Relaxed structures: AlInO3

In AlInO3, one Al atom in 8 was replaced by Ti or Ga. All runs used one cell of 40 atoms, in which the atoms and the lattice relaxed.

Ti substituting for Al in AlInO3 (P63/mmc), 1 in 8, spin-polarized, relaxed in PBEsol:
{"group": "P-6m2", "cell": {"a": 6.552, "c": 11.953}, "sites": [["Al", "1d", "1/3", "2/3", 0.5], ["Al", "3j", 0.5012, 0.0023, 0], ["Al", "3k", 0.3347, 0.1674, 0.5], ["In", "2i", "2/3", "1/3", 0.2489], ["In", "6n", 0.1675, 0.335, 0.2539], ["O", "1e", "2/3", "1/3", 0], ["O", "1f", "2/3", "1/3", 0.5], ["O", "2g", 0, 0, 0.164], ["O", "2h", "1/3", "2/3", 0.3429], ["O", "3j", 0.1684, 0.3368, 0], ["O", "3k", 0.1665, 0.333, 0.5], ["O", "6n", 0.0021, 0.5011, 0.1574], ["O", "6n", 0.3357, 0.1678, 0.3419], ["Ti", "1a", 0, 0, 0]]}

Ga substituting for Al in AlInO3 (P63/mmc), 1 in 8, relaxed in PBEsol:
{"group": "P-6m2", "cell": {"a": 6.527, "c": 11.915}, "sites": [["Al", "1d", "1/3", "2/3", 0.5], ["Al", "3j", 0.5002, 0.0004, 0], ["Al", "3k", 0.3335, 0.1668, 0.5], ["Ga", "1a", 0, 0, 0], ["In", "2i", "2/3", "1/3", 0.2506], ["In", "6n", 0.1672, 0.3344, 0.2511], ["O", "1e", "2/3", "1/3", 0], ["O", "1f", "2/3", "1/3", 0.5], ["O", "2g", 0, 0, 0.1624], ["O", "2h", "1/3", "2/3", 0.342], ["O", "3j", 0.1714, 0.3429, 0], ["O", "3k", 0.1668, 0.3337, 0.5], ["O", "6n", 0.3334, 0.1667, 0.3421], ["O", "6n", 0.5005, 0.001, 0.1591]]}
